Computed properties of TiCuAu (P6/mmm)

TiCuAu was modelled from NbAu2 (P6/mmm) by replacing Nb by Ti, then making a 1 + 1 superlattice of Au and Cu (0001) planes.

Method
Structure relaxed by r2SCAN in the program VASP. Also run on that structure: the hybrid HSE06 (VASP). Relaxed separately: PBEsol (VASP) and the machine-learned potential PET-OMat-S.

Computing times, on virtual CPUs of a shared Intel Xeon server
Method | k-points | One run
r2SCAN (VASP) | 9×9×7 | not given
r2SCAN (GPAW) | 9×9×7 | 60 s on 6 CPUs
PBEsol (VASP) | 9×9×7 | not given
LAK (VASP) | 9×9×7 | not given
SCAN+rVV10 (VASP) | 9×9×7 | not given
HSE06 (VASP) | 8×8×6 | not given
PET-OMat-S | n/a | 1.1 s on 1 CPU
One run is the wall time to compute the 6-atom cell from scratch, at fixed geometry with those k-points, plus any analysis of its bands, orbitals and charges, which differs between methods. HSE06 (VASP) takes its exact exchange from every second k-point along each axis.

HSE06 tends to make a metal's bands too wide and its moments too large, so a GGA is often nearer to measurement. The density of states is a broadened average over interpolated bands, and can be 20% or more from the value at the Fermi level itself. The k-mesh alone can make changes of about 3% in the density of states, so its trend here is hardly resolved.

Properties
Method | Formation energy (eV/atom) | Volume per atom (Å³) | Bulk modulus (GPa) | Density of states within 0.4 eV of E_F (states/eV per atom)
r2SCAN | −0.177 | 15.27 | n/a | 0.69
HSE06 | n/a | n/a | n/a | 0.51
PBEsol | −0.202 | 14.92 | n/a | 0.72
PET-OMat-S | −0.181 | 15.52 | 135 | n/a

It has no band gap in r2SCAN, and the states at the Fermi level are mainly Ti d. It has none in HSE06 either.

Stability
At 0 K, PET-OMat-S finds no imaginary vibration in a supercell of 48 atoms.

Structure
The crystal is hexagonal (P6/mmm). Its primitive cell in POSCAR format:
TiCuAu
1.0
4.5089 0 0
-2.2545 3.9048 0
0 0 5.2031
Ti Cu Au
2 2 2
Direct
0 0 0.0023
0 0 0.4977
0.3333 0.6667 0.25
0.6667 0.3333 0.25
0.3333 0.6667 0.75
0.6667 0.3333 0.75